Relaxed structures: NiCu4

The outermost plane of Cu on both faces of a (001) film of NiCu4 was replaced by Al, Fe or Ag. The film has 10 atoms in its cell. They relaxed, at the in-plane lattice that an earlier step gave it.

A (001) film of NiCu4, about 11 Å thick ({311} on the underlying cubic axes), relaxed in PBE (VASP):
10
Lattice="2.5505 0 0 -1.2753 4.2244 0 0 0 22.7301" pbc="T T F"
Cu 1.275 2.667 6.59
Cu 0 0.745 7.542
Ni 0 3.092 8.646
Cu 1.275 1.178 9.722
Cu 1.275 3.471 10.796
Cu 0 1.543 11.934
Cu 0 3.837 13.008
Ni 1.275 1.922 14.084
Cu 0 0.045 15.188
Cu 0 2.348 16.14

A (001) film of NiCu4, about 11 Å thick ({311} on the underlying cubic axes), with Al for the outermost Cu, relaxed in PBE (VASP):
10
Lattice="2.5505 0 0 -1.2753 4.2244 0 0 0 22.5534" pbc="T T F"
Al 1.275 2.659 6.456
Cu 0 0.736 7.456
Ni 0 3.079 8.553
Cu 1.275 1.173 9.631
Cu 1.275 3.47 10.717
Cu 0 1.544 11.836
Cu 0 3.842 12.923
Ni 1.275 1.936 14
Cu 0 0.054 15.097
Al 0 2.355 16.098

A (001) film of NiCu4, about 11 Å thick ({311} on the underlying cubic axes), with Fe for the outermost Cu, spin-polarized, relaxed in PBE (VASP):
10
Lattice="2.5505 0 0 -1.2753 4.2244 0 0 0 22.5534" pbc="T T F"
Fe 1.275 2.693 6.542
Cu 0 0.745 7.417
Ni 0 3.09 8.553
Cu 1.275 1.173 9.625
Cu 1.275 3.472 10.721
Cu 0 1.543 11.832
Cu 0 3.841 12.928
Ni 1.275 1.924 14.001
Cu 0 0.046 15.136
Fe 0 2.321 16.011

A (001) film of NiCu4, about 11 Å thick ({311} on the underlying cubic axes), with Ag for the outermost Cu, relaxed in PBE (VASP):
10
Lattice="2.5505 0 0 -1.2753 4.2244 0 0 0 22.5534" pbc="T T F"
Ag 1.275 2.717 6.169
Cu 0 0.763 7.506
Ni 0 3.083 8.542
Cu 1.275 1.179 9.653
Cu 1.275 3.468 10.693
Cu 0 1.547 11.86
Cu 0 3.836 12.901
Ni 1.275 1.932 14.011
Cu 0 0.028 15.048
Ag 0 2.297 16.385
